Relaxed structures: Sr3Al2P4

In Sr3Al2P4, one P atom in 16 (site 1 of 2) was replaced by Ge, As or Se. All runs used one cell of 36 atoms, in which the atoms and the lattice relaxed.

Sr3Al2P4 (C2/c), relaxed in r2SCAN:
{"group": "C2/c", "cell": {"a": 13.2, "b": 10.184, "c": 6.681, "beta": 91.21}, "sites": [["Al", "8f", 0.2051, 0.1231, 0.9198], ["P", "8f", 0.1186, 0.3225, 0.0239], ["P", "8f", 0.1609, 0.0789, 0.5789], ["Sr", "4e", 0, 0.0983, 0.25], ["Sr", "8f", 0.1225, 0.3692, 0.5426]]}

Sr3Al2P4 (C2/c), relaxed in PBEsol:
{"group": "C2/c", "cell": {"a": 13.082, "b": 10.112, "c": 6.599, "beta": 90.81}, "sites": [["Al", "8f", 0.205, 0.1237, 0.9194], ["P", "8f", 0.117, 0.3235, 0.0254], ["P", "8f", 0.16, 0.0808, 0.5754], ["Sr", "4e", 0, 0.0979, 0.25], ["Sr", "8f", 0.1223, 0.3699, 0.5418]]}

Sr3Al2P4 (C2/c), relaxed in r2SCAN+D3(BJ)-ATM:
{"group": "C2/c", "cell": {"a": 13.144, "b": 10.145, "c": 6.641, "beta": 91.11}, "sites": [["Al", "8f", 0.2051, 0.1232, 0.9197], ["P", "8f", 0.1182, 0.3228, 0.0241], ["P", "8f", 0.1608, 0.0794, 0.578], ["Sr", "4e", 0, 0.0982, 0.25], ["Sr", "8f", 0.1221, 0.3694, 0.5416]]}

Sr3Al2P4 (C2/c), relaxed in HSE06:
{"group": "C2/c", "cell": {"a": 13.181, "b": 10.172, "c": 6.673, "beta": 91.14}, "sites": [["Al", "8f", 0.205, 0.1229, 0.9197], ["P", "8f", 0.1187, 0.3225, 0.0236], ["P", "8f", 0.1606, 0.0791, 0.5786], ["Sr", "4e", 0, 0.0983, 0.25], ["Sr", "8f", 0.1229, 0.3694, 0.5429]]}

Ge substituting for P (site 1 of 2) in Sr3Al2P4 (C2/c), 1 in 16, spin-polarized, relaxed in r2SCAN:
36
Lattice="-0.0064 -10.2246 0.0037 -6.4723 5.1106 -6.6687 6.7905 5.1189 -6.6925" pbc="T T T"
Sr 0.254 0.987 -11.681
Al 2.973 -1.252 -10.55
P -1.908 -0.805 -10.546
Sr -1.39 6.462 -10.306
P -1.336 3.295 -10.176
Sr 1.848 3.781 -9.851
P 1.816 6.938 -9.865
P 2.369 0.813 -9.494
Al -2.502 1.262 -9.488
Sr 0.201 -0.991 -8.345
P 4.711 -4.285 -7.228
Al -3.752 -3.846 -7.193
P -1.987 0.792 -7.212
Al 2.925 1.228 -7.201
Sr 5.177 -1.331 -6.961
Sr -1.518 3.78 -6.972
P 5.264 1.804 -6.859
P -1.431 -3.283 -6.84
P -4.916 -1.819 -6.473
Ge 1.655 3.312 -6.5
Sr 1.804 -3.745 -6.386
Sr -4.853 1.351 -6.383
Al 4.102 3.869 -6.194
Al -2.584 -1.261 -6.144
P 2.298 -0.822 -6.15
P -4.368 4.319 -6.137
Sr 0.091 0.962 -5.012
Al 2.817 -1.252 -3.872
P -2.053 -0.812 -3.861
Sr -1.537 -3.783 -3.618
P -1.498 -6.938 -3.494
P 1.654 -3.278 -3.173
Sr 1.689 -6.431 -2.971
P 2.199 0.819 -2.819
Al -2.652 1.257 -2.8
Sr 0.051 -1.007 -1.678

Ge substituting for P (site 1 of 2) in Sr3Al2P4 (C2/c), 1 in 16, spin-polarized, relaxed in PBEsol:
36
Lattice="-0.0069 -10.1544 0.0043 -6.4432 5.0757 -6.5996 6.708 5.0846 -6.5721" pbc="T T T"
Sr 0.208 0.98 -11.514
Al 2.91 -1.25 -10.385
P -1.921 -0.815 -10.381
Sr -1.415 6.413 -10.163
P -1.342 3.284 -10.052
Sr 1.789 3.763 -9.692
P 1.74 6.882 -9.709
P 2.306 0.828 -9.372
Al -2.518 1.26 -9.365
Sr 0.168 -0.977 -8.228
P 4.655 -4.234 -7.082
Al -3.745 -3.811 -7.105
P -1.985 0.808 -7.094
Al 2.871 1.237 -7.078
Sr -1.526 3.761 -6.875
P -1.42 -3.269 -6.762
Sr 5.108 -1.312 -6.836
P 5.216 1.783 -6.754
P -4.92 -1.796 -6.393
Ge 1.583 3.301 -6.387
Sr 1.76 -3.729 -6.303
Sr -4.838 1.333 -6.32
Al -2.586 -1.258 -6.067
P 2.246 -0.836 -6.081
Al 4.03 3.834 -6.095
P -4.363 4.273 -6.087
Sr 0.075 0.946 -4.938
Al 2.778 -1.252 -3.808
P -2.043 -0.827 -3.789
Sr -1.533 -3.765 -3.564
P -1.475 -6.883 -3.462
P 1.606 -3.266 -3.109
Sr 1.662 -6.385 -2.945
P 2.163 0.828 -2.792
Al -2.642 1.252 -2.77
Sr 0.043 -0.997 -1.651

Ge substituting for P (site 1 of 2) in Sr3Al2P4 (C2/c), 1 in 16, spin-polarized, relaxed in r2SCAN+D3(BJ)-ATM:
36
Lattice="-0.006 -10.1846 0.004 -6.4501 5.0912 -6.6323 6.7563 5.0988 -6.6458" pbc="T T T"
Sr 0.244 0.984 -11.607
Al 2.953 -1.248 -10.481
P -1.909 -0.806 -10.477
Sr -1.385 6.435 -10.237
P -1.332 3.286 -10.115
Sr 1.826 3.768 -9.787
P 1.794 6.909 -9.8
P 2.351 0.816 -9.438
Al -2.5 1.259 -9.432
Sr 0.193 -0.985 -8.294
P 4.687 -4.263 -7.174
Al -3.741 -3.829 -7.151
P -1.982 0.794 -7.164
Al 2.909 1.225 -7.152
Sr 5.155 -1.325 -6.908
Sr -1.512 3.766 -6.923
P -1.423 -3.273 -6.801
P 5.243 1.793 -6.815
Ge 1.638 3.301 -6.456
Sr 1.784 -3.731 -6.353
P -4.905 -1.809 -6.435
Sr -4.843 1.344 -6.352
Al 4.079 3.851 -6.155
Al -2.578 -1.258 -6.108
P 2.283 -0.823 -6.116
P -4.356 4.299 -6.106
Sr 0.087 0.956 -4.981
Al 2.803 -1.248 -3.846
P -2.048 -0.814 -3.832
Sr -1.527 -3.769 -3.591
P -1.488 -6.908 -3.476
P 1.639 -3.268 -3.15
Sr 1.673 -6.404 -2.96
P 2.187 0.821 -2.806
Al -2.643 1.253 -2.786
Sr 0.05 -1.003 -1.668

Ge substituting for P (site 1 of 2) in Sr3Al2P4 (C2/c), 1 in 16, spin-polarized, relaxed in HSE06:
36
Lattice="-0.0076 -10.2131 0.0064 -6.4654 5.1059 -6.6673 6.7792 5.1157 -6.6859" pbc="T T T"
Sr 0.247 0.985 -11.671
Al 2.964 -1.244 -10.541
P -1.909 -0.805 -10.537
Sr -1.396 6.457 -10.3
P -1.339 3.293 -10.167
Sr 1.844 3.784 -9.866
P 1.811 6.934 -9.861
P 2.359 0.819 -9.486
Al -2.502 1.261 -9.482
Sr 0.197 -0.987 -8.338
P 4.707 -4.275 -7.218
Al -3.752 -3.842 -7.188
P -1.985 0.794 -7.207
Al 2.921 1.221 -7.196
Sr 5.163 -1.327 -6.953
Sr -1.525 3.778 -6.969
P -1.434 -3.277 -6.833
P 5.254 1.804 -6.849
P -4.912 -1.816 -6.468
Ge 1.651 3.31 -6.496
Sr 1.806 -3.739 -6.373
Sr -4.845 1.353 -6.379
Al 4.102 3.87 -6.189
Al -2.581 -1.257 -6.139
P 2.29 -0.822 -6.144
P -4.367 4.315 -6.136
Sr 0.085 0.958 -5.006
Al 2.811 -1.247 -3.868
P -2.05 -0.813 -3.856
Sr -1.542 -3.781 -3.617
P -1.5 -6.93 -3.487
P 1.651 -3.272 -3.17
Sr 1.689 -6.42 -2.953
P 2.192 0.823 -2.819
Al -2.649 1.255 -2.798
Sr 0.052 -1.005 -1.678

As substituting for P (site 1 of 2) in Sr3Al2P4 (C2/c), 1 in 16, relaxed in r2SCAN:
36
Lattice="-0.0044 -10.2021 0.0024 -6.4706 5.0998 -6.6866 6.7606 5.1054 -6.6847" pbc="T T T"
Sr 0.25 1.003 -11.694
Al 2.94 -1.256 -10.562
P -1.892 -0.804 -10.544
Sr -1.4 6.438 -10.303
P -1.354 3.288 -10.19
P 1.785 6.916 -9.867
Sr 1.825 3.771 -9.78
P 2.339 0.805 -9.505
Al -2.51 1.256 -9.491
Sr 0.182 -0.993 -8.351
P 4.655 -4.288 -7.209
Al -3.755 -3.844 -7.218
P -1.981 0.803 -7.211
Al 2.891 1.232 -7.233
Sr 5.152 -1.335 -6.962
Sr -1.503 3.769 -6.982
P -1.433 -3.285 -6.846
P 5.2 1.814 -6.84
P -4.909 -1.811 -6.52
As 1.662 3.316 -6.519
Sr 1.764 -3.743 -6.408
Sr -4.856 1.336 -6.401
P 2.267 -0.802 -6.155
P -4.364 4.298 -6.156
Al -2.586 -1.256 -6.149
Al 4.074 3.861 -6.14
Sr 0.094 0.987 -5.005
Al 2.8 -1.253 -3.877
P -2.052 -0.811 -3.866
Sr -1.543 -3.773 -3.634
P -1.505 -6.919 -3.493
P 1.642 -3.285 -3.185
Sr 1.687 -6.432 -3.055
P 2.19 0.806 -2.813
Al -2.655 1.252 -2.802
Sr 0.04 -1.005 -1.676

As substituting for P (site 1 of 2) in Sr3Al2P4 (C2/c), 1 in 16, relaxed in PBEsol:
36
Lattice="-0.0041 -10.1303 0.0031 -6.4353 5.0645 -6.6281 6.6774 5.0699 -6.5817" pbc="T T T"
Sr 0.207 0.992 -11.551
Al 2.877 -1.252 -10.427
P -1.902 -0.817 -10.4
Sr -1.42 6.386 -10.179
P -1.355 3.277 -10.081
Sr 1.772 3.753 -9.665
P 1.714 6.858 -9.733
P 2.276 0.82 -9.406
Al -2.519 1.254 -9.383
Sr 0.153 -0.981 -8.25
P 4.599 -4.238 -7.085
Al -3.748 -3.81 -7.145
P -1.976 0.817 -7.108
Al 2.842 1.231 -7.14
Sr 5.085 -1.317 -6.855
Sr -1.514 3.751 -6.899
P -1.421 -3.273 -6.778
P 5.155 1.79 -6.751
P -4.909 -1.787 -6.447
As 1.604 3.302 -6.426
Sr 1.725 -3.721 -6.33
Sr -4.837 1.321 -6.345
Al -2.582 -1.252 -6.08
P 2.217 -0.814 -6.095
Al 4.019 3.827 -6.051
P -4.358 4.25 -6.119
Sr 0.076 0.975 -4.943
Al 2.761 -1.25 -3.823
P -2.037 -0.825 -3.803
Sr -1.538 -3.754 -3.59
P -1.481 -6.86 -3.466
P 1.595 -3.272 -3.13
Sr 1.659 -6.38 -3.012
P 2.15 0.82 -2.794
Al -2.641 1.249 -2.775
Sr 0.034 -0.994 -1.655

As substituting for P (site 1 of 2) in Sr3Al2P4 (C2/c), 1 in 16, relaxed in r2SCAN+D3(BJ)-ATM:
36
Lattice="-0.0041 -10.1624 0.0021 -6.4495 5.08 -6.6517 6.7259 5.0853 -6.638" pbc="T T T"
Sr 0.238 0.999 -11.622
Al 2.918 -1.252 -10.496
P -1.894 -0.806 -10.476
Sr -1.397 6.411 -10.235
P -1.352 3.279 -10.131
P 1.763 6.886 -9.803
Sr 1.802 3.757 -9.725
P 2.32 0.807 -9.451
Al -2.508 1.252 -9.435
Sr 0.174 -0.989 -8.301
P 4.629 -4.267 -7.156
Al -3.745 -3.828 -7.178
P -1.978 0.805 -7.163
Al 2.873 1.229 -7.187
Sr 5.131 -1.328 -6.909
Sr -1.498 3.756 -6.934
P -1.427 -3.276 -6.807
P 5.178 1.803 -6.796
P -4.9 -1.8 -6.483
As 1.645 3.305 -6.477
Sr 1.744 -3.729 -6.374
Sr -4.848 1.33 -6.373
Al -2.581 -1.252 -6.113
P 2.252 -0.804 -6.122
Al 4.051 3.844 -6.099
P -4.353 4.277 -6.129
Sr 0.089 0.982 -4.974
Al 2.785 -1.25 -3.851
P -2.046 -0.813 -3.838
Sr -1.533 -3.76 -3.606
P -1.496 -6.889 -3.476
P 1.626 -3.276 -3.162
Sr 1.67 -6.406 -3.041
P 2.177 0.807 -2.8
Al -2.647 1.248 -2.787
Sr 0.038 -1 -1.666

As substituting for P (site 1 of 2) in Sr3Al2P4 (C2/c), 1 in 16, relaxed in HSE06:
36
Lattice="-0.0047 -10.1906 0.0031 -6.4666 5.0943 -6.6816 6.7481 5.1004 -6.6714" pbc="T T T"
Sr 0.242 1.002 -11.677
Al 2.929 -1.253 -10.546
P -1.894 -0.804 -10.528
Sr -1.409 6.43 -10.289
P -1.36 3.285 -10.175
P 1.778 6.909 -9.854
Sr 1.82 3.769 -9.767
P 2.328 0.807 -9.492
Al -2.512 1.254 -9.479
Sr 0.177 -0.99 -8.339
P 4.648 -4.281 -7.194
Al -3.756 -3.84 -7.21
P -1.98 0.804 -7.2
Al 2.883 1.229 -7.222
Sr -1.511 3.767 -6.975
Sr 5.138 -1.332 -6.95
P -1.437 -3.281 -6.836
P 5.189 1.812 -6.826
P -4.907 -1.808 -6.515
As 1.657 3.312 -6.509
Sr 1.763 -3.738 -6.397
Sr -4.85 1.335 -6.394
P -4.365 4.292 -6.153
Al -2.587 -1.253 -6.141
P 2.258 -0.803 -6.147
Al 4.067 3.859 -6.129
Sr 0.089 0.985 -4.997
Al 2.793 -1.25 -3.87
P -2.05 -0.812 -3.86
Sr -1.547 -3.77 -3.632
P -1.506 -6.912 -3.487
P 1.638 -3.281 -3.18
Sr 1.687 -6.424 -3.048
P 2.182 0.807 -2.81
Al -2.653 1.249 -2.799
Sr 0.039 -1.004 -1.673

Se substituting for P (site 1 of 2) in Sr3Al2P4 (C2/c), 1 in 16, relaxed in r2SCAN:
36
Lattice="-0.002 -10.2023 0.0095 -6.466 5.106 -6.6902 6.7545 5.1086 -6.6894" pbc="T T T"
Sr 0.237 1 -11.692
Al 2.942 -1.257 -10.571
P -1.935 -0.798 -10.535
Sr -1.394 6.444 -10.272
P -1.353 3.305 -10.178
Sr 1.819 3.792 -9.892
P 1.783 6.926 -9.885
P 2.326 0.819 -9.523
Al -2.517 1.286 -9.492
Sr 0.173 -0.988 -8.359
Al 2.947 1.148 -7.293
P 4.62 -4.308 -7.202
Al -3.757 -3.826 -7.216
P -1.981 0.806 -7.217
Sr -1.548 3.78 -6.995
Sr 5.176 -1.36 -6.918
P -1.427 -3.287 -6.833
P 5.183 1.811 -6.825
Se 1.69 3.292 -6.595
P -4.904 -1.801 -6.498
Sr 1.751 -3.712 -6.399
Sr -4.859 1.356 -6.398
P 2.258 -0.784 -6.158
P -4.37 4.318 -6.16
Al -2.571 -1.255 -6.14
Al 4.173 3.857 -6.121
Sr 0.075 0.992 -4.999
Al 2.798 -1.248 -3.877
P -2.043 -0.797 -3.863
Sr -1.53 -3.769 -3.638
P -1.49 -6.91 -3.472
P 1.637 -3.277 -3.209
Sr 1.671 -6.416 -2.929
P 2.182 0.818 -2.822
Al -2.657 1.264 -2.802
Sr 0.05 -1 -1.685

Se substituting for P (site 1 of 2) in Sr3Al2P4 (C2/c), 1 in 16, relaxed in PBEsol:
36
Lattice="0.0003 -10.1332 0.0119 -6.4335 5.0746 -6.6298 6.6696 5.0741 -6.5821" pbc="T T T"
Sr 0.191 0.991 -11.544
Al 2.878 -1.249 -10.427
P -1.946 -0.808 -10.383
P -1.354 3.295 -10.066
Sr -1.416 6.396 -10.145
Sr 1.765 3.776 -9.764
P 1.707 6.872 -9.744
P 2.26 0.837 -9.419
Al -2.529 1.285 -9.379
Sr 0.144 -0.973 -8.253
Al 2.899 1.149 -7.194
P 4.562 -4.259 -7.074
Al -3.748 -3.794 -7.138
P -1.978 0.822 -7.112
Sr -1.557 3.764 -6.904
P -1.415 -3.272 -6.764
Sr 5.105 -1.343 -6.807
P 5.143 1.786 -6.734
Se 1.633 3.279 -6.491
P -4.906 -1.776 -6.421
Sr 1.708 -3.693 -6.314
Sr -4.839 1.344 -6.341
Al -2.569 -1.249 -6.072
P 2.208 -0.799 -6.093
P -4.366 4.274 -6.119
Al 4.108 3.822 -6.03
Sr 0.057 0.978 -4.937
Al 2.761 -1.243 -3.818
P -2.03 -0.81 -3.799
Sr -1.527 -3.748 -3.591
P -1.466 -6.852 -3.446
P 1.588 -3.264 -3.147
Sr 1.645 -6.367 -2.89
P 2.142 0.833 -2.801
Al -2.645 1.261 -2.777
Sr 0.043 -0.986 -1.663

Se substituting for P (site 1 of 2) in Sr3Al2P4 (C2/c), 1 in 16, relaxed in r2SCAN+D3(BJ)-ATM:
36
Lattice="-0.001 -10.163 0.0083 -6.449 5.0864 -6.6534 6.7193 5.0876 -6.6367" pbc="T T T"
Sr 0.221 0.995 -11.615
Al 2.918 -1.253 -10.499
P -1.939 -0.801 -10.46
Sr -1.393 6.416 -10.198
P -1.353 3.294 -10.113
Sr 1.793 3.778 -9.825
P 1.757 6.896 -9.815
P 2.304 0.822 -9.463
Al -2.519 1.28 -9.43
Sr 0.163 -0.984 -8.304
Al -3.748 -3.811 -7.175
P -1.979 0.808 -7.165
Al 2.929 1.144 -7.241
P 4.593 -4.287 -7.144
Sr 5.153 -1.354 -6.863
Sr -1.543 3.766 -6.936
P -1.423 -3.277 -6.793
P 5.161 1.8 -6.777
P -4.897 -1.791 -6.462
Se 1.67 3.281 -6.54
Sr 1.728 -3.701 -6.363
Sr -4.853 1.349 -6.371
Al -2.57 -1.251 -6.103
P 2.243 -0.789 -6.121
Al 4.147 3.84 -6.075
P -4.362 4.297 -6.131
Sr 0.069 0.983 -4.966
Al 2.785 -1.245 -3.847
P -2.041 -0.8 -3.833
Sr -1.521 -3.754 -3.609
P -1.483 -6.88 -3.458
P 1.621 -3.268 -3.182
Sr 1.653 -6.392 -2.924
P 2.17 0.82 -2.809
Al -2.652 1.26 -2.788
Sr 0.047 -0.994 -1.674

Se substituting for P (site 1 of 2) in Sr3Al2P4 (C2/c), 1 in 16, relaxed in HSE06:
36
Lattice="-0.0012 -10.1963 0.0124 -6.4592 5.1055 -6.684 6.7408 5.107 -6.6777" pbc="T T T"
Sr 0.231 1 -11.675
Al 2.933 -1.25 -10.549
P -1.932 -0.797 -10.519
Sr -1.399 6.441 -10.258
P -1.353 3.305 -10.165
Sr 1.815 3.794 -9.879
P 1.775 6.926 -9.869
P 2.316 0.825 -9.508
Al -2.517 1.285 -9.482
Sr 0.17 -0.982 -8.345
Al 2.942 1.15 -7.279
P 4.609 -4.302 -7.187
Al -3.755 -3.824 -7.203
P -1.981 0.81 -7.208
Sr -1.555 3.78 -6.988
Sr 5.162 -1.357 -6.908
P -1.429 -3.281 -6.828
P 5.176 1.811 -6.813
Se 1.689 3.29 -6.582
P -4.9 -1.798 -6.486
Sr 1.747 -3.705 -6.385
Sr -4.851 1.358 -6.385
P -4.368 4.316 -6.152
Al -2.57 -1.25 -6.134
P 2.253 -0.783 -6.148
Al 4.161 3.856 -6.114
Sr 0.071 0.989 -4.99
Al 2.795 -1.243 -3.869
P -2.04 -0.799 -3.857
Sr -1.532 -3.767 -3.637
P -1.489 -6.907 -3.467
P 1.633 -3.272 -3.203
Sr 1.672 -6.41 -2.918
P 2.175 0.822 -2.818
Al -2.656 1.261 -2.8
Sr 0.05 -0.998 -1.682
